Relaxed structures: Mg3Cd3STe5

One point defect at a time was put into Mg3Cd3STe5: S vacancy; Cd vacancy (next to 4 Te). The perfect cell has 48 atoms. Its lattice was held, and the atoms relaxed.

Mg3Cd3STe5 (P3m1), relaxed in r2SCAN (our DFT code):
{"group": "P3m1", "cell": {"a": 4.524, "c": 22.178}, "sites": [["Cd", "1a", 0, 0, 0.173], ["Cd", "1b", "1/3", "2/3", 0.3468], ["Cd", "1c", "2/3", "1/3", 0.49], ["Mg", "1a", 0, 0, 0.6606], ["Mg", "1b", "1/3", "2/3", 0.8304], ["Mg", "1c", "2/3", "1/3", 0.9999], ["S", "1b", "1/3", "2/3", 0.4616], ["Te", "1a", 0, 0, 0.3003], ["Te", "1a", 0, 0, 0.7868], ["Te", "1b", "1/3", "2/3", 0.9565], ["Te", "1c", "2/3", "1/3", 0.1259], ["Te", "1c", "2/3", "1/3", 0.618]]}

Mg3Cd3STe5 (P3m1), relaxed in PBEsol (VASP):
{"group": "P3m1", "cell": {"a": 4.492, "c": 22.052}, "sites": [["Cd", "1a", 0, 0, 0.5109], ["Cd", "1b", "1/3", "2/3", 0.8264], ["Cd", "1c", "2/3", "1/3", 0.6534], ["Mg", "1a", 0, 0, 0.9991], ["Mg", "1b", "1/3", "2/3", 0.3399], ["Mg", "1c", "2/3", "1/3", 0.1694], ["S", "1c", "2/3", "1/3", 0.5387], ["Te", "1a", 0, 0, 0.3832], ["Te", "1a", 0, 0, 0.8729], ["Te", "1b", "1/3", "2/3", 0.2136], ["Te", "1b", "1/3", "2/3", 0.6995], ["Te", "1c", "2/3", "1/3", 0.0431]]}

A neutral S vacancy in Mg3Cd3STe5 (P3m1), 48-atom cell, relaxed in r2SCAN (our DFT code):
47
Lattice="9.0483 0 0 -4.5242 7.8361 0 0 0 22.1776" pbc="T T T"
Mg 2.264 3.882 0.018
Mg 6.788 3.865 0.096
Te 2.264 3.823 2.827
Te -0.01 7.75 2.793
Te 4.538 7.75 2.793
Te 6.788 3.754 2.931
Cd 2.264 6.452 3.838
Cd -2.26 6.418 3.852
Cd 0.061 2.478 3.983
Cd 4.467 2.478 3.983
Te -2.26 6.459 6.678
Te 2.264 6.482 6.656
Te 0.213 2.369 6.839
Te 4.314 2.369 6.839
Cd 0 5.068 7.549
Cd 4.527 5.068 7.549
Cd 6.788 1.328 7.619
Cd 2.264 0.936 8.516
S -0.061 5.317 10.137
S 4.589 5.317 10.137
S 6.788 1.322 10.188
Cd 0.187 0.112 10.596
Cd 4.341 0.112 10.596
Cd 6.788 3.859 10.844
Cd 2.264 4.793 10.961
Te 0.031 0.11 13.504
Te 4.496 0.11 13.504
Te -2.26 4.025 13.668
Te 2.264 4.03 13.658
Mg -0.012 2.68 14.579
Mg 4.539 2.68 14.579
Mg -2.26 6.661 14.578
Mg 2.264 6.688 14.556
Te 0.009 2.643 17.387
Te 4.519 2.643 17.387
Te -2.26 6.561 17.389
Te 2.264 6.584 17.377
Mg 2.264 1.329 18.389
Mg 6.788 1.351 18.395
Mg 0.005 5.254 18.389
Mg 4.522 5.254 18.389
Te 2.264 1.278 21.188
Te 6.788 1.282 21.2
Te -0.013 5.178 21.209
Te 4.54 5.178 21.209
Mg 0 7.799 22.172
Mg 4.528 7.799 22.172

A neutral S vacancy in Mg3Cd3STe5 (P3m1), 48-atom cell, relaxed in PBEsol (VASP):
47
Lattice="8.9837 0 0 -4.4918 7.7801 0 0 0 22.0517" pbc="T T T"
Mg 2.248 3.855 0.039
Mg 0 7.74 0.015
Mg 4.495 7.74 0.015
Mg 6.739 3.832 0.137
Te 2.248 3.794 2.838
Te -0.013 7.689 2.803
Te 4.509 7.689 2.803
Te 6.739 3.711 2.963
Cd -2.244 6.364 3.847
Cd 2.248 6.405 3.83
Cd 0.07 2.45 3.983
Cd 4.425 2.45 3.983
Te -2.244 6.408 6.648
Te 2.248 6.439 6.622
Te 0.227 2.338 6.811
Te 4.268 2.338 6.811
Cd 0.006 5.023 7.502
Cd 4.489 5.023 7.502
Cd 6.739 1.32 7.572
Cd 2.248 0.916 8.465
S 6.739 1.328 10.121
S -0.062 5.289 10.064
S 4.558 5.289 10.064
Cd 0.179 0.123 10.5
Cd 4.316 0.123 10.5
Cd 6.739 3.85 10.769
Cd 2.248 4.761 10.895
Te 0.032 0.117 13.378
Te 4.463 0.117 13.378
Te -2.244 4.01 13.568
Te 2.248 4.008 13.568
Mg 2.248 6.657 14.45
Mg -0.015 2.66 14.481
Mg 4.511 2.66 14.481
Mg -2.244 6.631 14.48
Te 0.008 2.622 17.278
Te 4.487 2.622 17.278
Te -2.244 6.514 17.278
Te 2.248 6.536 17.262
Mg 2.248 1.319 18.289
Mg 6.739 1.338 18.296
Mg 0.005 5.216 18.287
Mg 4.49 5.216 18.287
Te 2.248 1.268 21.076
Te 6.739 1.273 21.09
Te -0.019 5.134 21.097
Te 4.514 5.134 21.097

A neutral Cd vacancy (next to 4 Te) in Mg3Cd3STe5 (P3m1), 48-atom cell, relaxed in r2SCAN (our DFT code):
{"group": "P3m1", "cell": {"a": 9.048, "c": 22.178}, "sites": [["Cd", "1b", "1/3", "2/3", 0.4881], ["Cd", "1c", "2/3", "1/3", 0.3451], ["Cd", "3d", 0.1573, 0.3145, 0.3454], ["Cd", "3d", 0.3335, 0.1667, 0.4897], ["Cd", "3d", 0.5051, 0.0101, 0.1704], ["Mg", "1a", 0, 0, 0.6608], ["Mg", "1b", "1/3", "2/3", 0.0005], ["Mg", "1c", "2/3", "1/3", 0.8324], ["Mg", "3d", 0.0006, 0.5003, 0.661], ["Mg", "3d", 0.1665, 0.3331, 0.8317], ["Mg", "3d", 0.333, 0.1665, 0.0038], ["S", "1c", "2/3", "1/3", 0.4601], ["S", "3d", 0.1662, 0.3323, 0.46], ["Te", "1a", 0, 0, 0.2856], ["Te", "1a", 0, 0, 0.7872], ["Te", "1b", "1/3", "2/3", 0.1274], ["Te", "1b", "1/3", "2/3", 0.6168], ["Te", "1c", "2/3", "1/3", 0.9591], ["Te", "3d", 0.0034, 0.5017, 0.2992], ["Te", "3d", 0.1661, 0.3322, 0.9579], ["Te", "3d", 0.309, 0.1545, 0.1301], ["Te", "3d", 0.3336, 0.1668, 0.6178], ["Te", "3d", 0.5001, 0.0001, 0.7875]]}

A neutral Cd vacancy (next to 4 Te) in Mg3Cd3STe5 (P3m1), 48-atom cell, relaxed in PBEsol (VASP):
{"group": "P3m1", "cell": {"a": 8.984, "c": 22.052}, "sites": [["Cd", "1b", "1/3", "2/3", 0.4867], ["Cd", "1c", "2/3", "1/3", 0.3443], ["Cd", "3d", 0.1565, 0.313, 0.3442], ["Cd", "3d", 0.3335, 0.1667, 0.4886], ["Cd", "3d", 0.5061, 0.0122, 0.17], ["Mg", "1a", 0, 0, 0.6602], ["Mg", "1b", "1/3", "2/3", 0.0015], ["Mg", "1c", "2/3", "1/3", 0.8341], ["Mg", "3d", 0.0007, 0.5004, 0.6607], ["Mg", "3d", 0.1665, 0.3329, 0.8323], ["Mg", "3d", 0.3322, 0.1661, 0.0066], ["S", "1c", "2/3", "1/3", 0.4593], ["S", "3d", 0.166, 0.332, 0.4588], ["Te", "1a", 0, 0, 0.2826], ["Te", "1a", 0, 0, 0.7868], ["Te", "1b", "1/3", "2/3", 0.1287], ["Te", "1b", "1/3", "2/3", 0.6151], ["Te", "1c", "2/3", "1/3", 0.9613], ["Te", "3d", 0.0038, 0.5019, 0.2986], ["Te", "3d", 0.1657, 0.3314, 0.9588], ["Te", "3d", 0.3005, 0.1502, 0.133], ["Te", "3d", 0.3337, 0.1669, 0.6164], ["Te", "3d", 0.5004, 0.0008, 0.7875]]}
